Monoclinic Li2CuO2 from first principles

This crystal was built from Li2CuO2 (Immm) by rearranging the Li and Cu atoms into a pattern of space group C2/c.

VASP relaxed the cell in LDA, with PBE PAW potentials (Li_sv, O, Cu), a 520 eV cutoff, Gaussian smearing of 0.1 eV. That geometry also served for revPBE (GPAW). A copy was also relaxed with the machine-learned potential SevenNet-0.

Computing times, on virtual CPUs of a shared server
Method | k-points | One run
LDA (VASP) | 8×7×8 | not given
revPBE (GPAW) | 8×7×8 | 5.6 min on 8 CPUs
SevenNet-0 | n/a | under 1 s on 1 CPU
One run is the wall time to compute the 10-atom cell from scratch, at fixed geometry with those k-points, plus any analysis of its bands, orbitals and charges, which differs between methods.

The density of states is a broadened average over interpolated bands, and can be 20% or more from the value at the Fermi level itself. The spins were started parallel, and another order may lie lower.

Property | LDA | SevenNet-0 | revPBE
Formation energy (eV/atom) | −1.498 | −1.272 | n/a
Spin moment per atom (μB) | 0.07 | n/a | 0.00
Volume per atom (Å³) | 9.66 | 10.72 | n/a
Bulk modulus (GPa) | n/a | 61 | n/a
Density of states within 0.4 eV of E_F (states/eV per atom) | 0.50 | n/a | 0.51

It has no band gap in LDA, and the states at the Fermi level are mainly Cu d and O p. Local-orbital PBE+D3(BJ) in the program CP2K disagrees on the density of states within 0.4 eV of E_F, giving 0.17 states/eV per atom.

A sample of this composition has been made, with a cell that fits Immm (Zoghlin et al., 2023).

At 0 K, SevenNet-0 finds it unstable, with imaginary vibration at the zone centre (down to 93i cm⁻¹). In LDA another ordering, of space group Immm, lies 143 meV/atom lower.

data_Li2CuO2
_symmetry_space_group_name_H-M 'C2/c'
_symmetry_Int_Tables_number 15
_cell_length_a 4.72
_cell_length_b 9.034
_cell_length_c 4.628
_cell_angle_alpha 90
_cell_angle_beta 101.83
_cell_angle_gamma 90
loop_
_atom_site_label
_atom_site_fract_x
_atom_site_fract_y
_atom_site_fract_z
Li1 0 0.0373 0.25
Cu1 0 0.4337 0.25
O1 0.2471 0.401 0.0008
Li2 0 0.7456 0.25